Relaxed structures: Nb2In

In Nb2In, a fraction x of the Nb atoms was replaced by Hf. Every composition used one cell of 12 atoms with 8 of these sites, and the atoms and the lattice relaxed.

Nb2In (P21/m), relaxed in r2SCAN:
{"group": "P2_1/m", "cell": {"a": 3.521, "b": 4.67, "c": 7.174, "beta": 104.2}, "sites": [["In", "2e", 0.4048, 0.25, 0.8093], ["Nb", "2e", 0.0777, 0.25, 0.1558], ["Nb", "2e", 0.2624, 0.75, 0.5253]]}

Nb2In (started in P21/m), relaxed in PBEsol (doubtful: it relaxed to a cell whose proportions differ from the given one's by over 8%):
{"group": "Cmcm", "cell": {"a": 3.495, "b": 13.805, "c": 4.618}, "sites": [["In", "4c", 0, 0.405, 0.25], ["Nb", "4c", 0, 0.078, 0.25], ["Nb", "4c", 0, 0.2627, 0.75]]}

Nb2In (P21/m), relaxed in HSE06:
{"group": "P2_1/m", "cell": {"a": 3.5, "b": 4.672, "c": 7.149, "beta": 104.16}, "sites": [["In", "2e", 0.4048, 0.25, 0.8093], ["Nb", "2e", 0.0785, 0.25, 0.1576], ["Nb", "2e", 0.2627, 0.75, 0.526]]}

Nb2In (P21/m), relaxed in HSEsol:
{"group": "P2_1/m", "cell": {"a": 3.475, "b": 4.625, "c": 7.103, "beta": 104.15}, "sites": [["In", "2e", 0.4046, 0.25, 0.809], ["Nb", "2e", 0.0777, 0.25, 0.1561], ["Nb", "2e", 0.2625, 0.75, 0.5256]]}

HfNb3In2 (P1), relaxed in HSEsol:
12
Lattice="-3.5752 0.0269 4.6227 3.5699 0.0332 4.6185 1.7923 6.9482 0.0441" pbc="T T T"
Nb 1.843 5.879 1.283
Hf -0.006 1.107 3.402
In -0.156 5.642 3.427
Nb -1.826 3.283 3.493
Nb 1.822 3.442 3.478
In 3.736 5.668 3.502
Nb 1.729 5.84 5.635
In -1.644 1.342 5.839
In 1.643 1.319 5.812
Hf 3.567 3.571 5.801
Nb 0.003 3.736 5.793
Nb 0.012 1.221 8.248

Hf5Nb3In4 (Cm), relaxed in PBEsol (doubtful: it relaxed to a cell whose proportions differ from the given one's by over 8%):
{"group": "Cm", "cell": {"a": 7.753, "b": 8.969, "c": 7.194, "beta": 105.56}, "sites": [["Hf", "2a", 0.0066, 0, 0.5033], ["Hf", "2a", 0.3313, 0.5, 0.8353], ["Hf", "2a", 0.4956, 0, 0.5074], ["Hf", "4b", 0.417, 0.25, 0.1673], ["In", "2a", 0.1681, 0.5, 0.1829], ["In", "2a", 0.1714, 0, 0.1754], ["In", "4b", 0.0789, 0.2484, 0.8156], ["Nb", "2a", 0.3369, 0, 0.8388], ["Nb", "4b", 0.249, 0.2552, 0.4956]]}

Hf5Nb3In4 (Cm), relaxed in HSE06:
{"group": "Cm", "cell": {"a": 7.931, "b": 8.994, "c": 7.235, "beta": 105.86}, "sites": [["Hf", "2a", 0.0036, 0, 0.5007], ["Hf", "2a", 0.3299, 0.5, 0.8307], ["Hf", "2a", 0.4974, 0, 0.505], ["Hf", "4b", 0.4177, 0.2494, 0.1695], ["In", "2a", 0.1676, 0.5, 0.181], ["In", "2a", 0.1711, 0, 0.1735], ["In", "4b", 0.0795, 0.2481, 0.8176], ["Nb", "2a", 0.3358, 0, 0.8331], ["Nb", "4b", 0.2502, 0.2531, 0.5009]]}

Hf5Nb3In4 (Cm), relaxed in HSEsol:
{"group": "Cm", "cell": {"a": 7.852, "b": 8.915, "c": 7.171, "beta": 105.84}, "sites": [["Hf", "2a", 0.0031, 0, 0.5006], ["Hf", "2a", 0.3299, 0.5, 0.8315], ["Hf", "2a", 0.4978, 0, 0.505], ["Hf", "4b", 0.4174, 0.2495, 0.1684], ["In", "2a", 0.1676, 0.5, 0.1811], ["In", "2a", 0.1713, 0, 0.1741], ["In", "4b", 0.0795, 0.2479, 0.8177], ["Nb", "2a", 0.3362, 0, 0.8338], ["Nb", "4b", 0.2502, 0.2525, 0.5009]]}

Hf7NbIn4 (Cm), relaxed in PBEsol (doubtful: it relaxed to a cell whose proportions differ from the given one's by over 8%):
{"group": "Cm", "cell": {"a": 8.088, "b": 8.843, "c": 7.262, "beta": 106.16}, "sites": [["Hf", "2a", 0.0013, 0, 0.5054], ["Hf", "2a", 0.1628, 0.5, 0.1705], ["Hf", "2a", 0.1721, 0, 0.1684], ["Hf", "4b", 0.0831, 0.2514, 0.833], ["Hf", "4b", 0.2492, 0.2503, 0.4971], ["In", "2a", 0.3287, 0.5, 0.8218], ["In", "2a", 0.3316, 0, 0.8195], ["In", "4b", 0.4194, 0.2525, 0.1775], ["Nb", "2a", 0.5, 0, 0.4994]]}

Hf7NbIn4 (Cm), relaxed in HSEsol:
{"group": "Cm", "cell": {"a": 8.079, "b": 8.868, "c": 7.287, "beta": 106.08}, "sites": [["Hf", "2a", 0.0017, 0, 0.5061], ["Hf", "2a", 0.163, 0.5, 0.171], ["Hf", "2a", 0.172, 0, 0.1685], ["Hf", "4b", 0.0829, 0.2522, 0.8317], ["Hf", "4b", 0.2491, 0.2504, 0.4966], ["In", "2a", 0.3293, 0.5, 0.8219], ["In", "2a", 0.3312, 0, 0.8199], ["In", "4b", 0.4193, 0.2525, 0.1774], ["Nb", "2a", 0.0003, 0.5, 0.5011]]}

Hf2In (P21/m), relaxed in r2SCAN:
{"group": "P2_1/m", "cell": {"a": 4.146, "b": 4.454, "c": 7.356, "beta": 106.36}, "sites": [["Hf", "2e", 0.0833, 0.25, 0.167], ["Hf", "2e", 0.2474, 0.75, 0.4949], ["In", "2e", 0.4121, 0.25, 0.8242]]}

Hf2In (started in P21/m), relaxed in PBEsol (doubtful: it relaxed to a cell whose proportions differ from the given one's by over 8%):
{"group": "Cmcm", "cell": {"a": 4.131, "b": 13.957, "c": 4.4}, "sites": [["Hf", "4c", 0, 0.0836, 0.25], ["Hf", "4c", 0, 0.2475, 0.75], ["In", "4c", 0, 0.4126, 0.25]]}

Hf2In (P21/m), relaxed in HSE06:
{"group": "P2_1/m", "cell": {"a": 4.153, "b": 4.477, "c": 7.383, "beta": 106.32}, "sites": [["Hf", "2e", 0.0837, 0.25, 0.1679], ["Hf", "2e", 0.2473, 0.75, 0.4949], ["In", "2e", 0.4123, 0.25, 0.8245]]}

Hf2In (P21/m), relaxed in HSEsol:
{"group": "P2_1/m", "cell": {"a": 4.105, "b": 4.432, "c": 7.321, "beta": 106.27}, "sites": [["Hf", "2e", 0.0833, 0.25, 0.1672], ["Hf", "2e", 0.2474, 0.75, 0.495], ["In", "2e", 0.4122, 0.25, 0.8244]]}
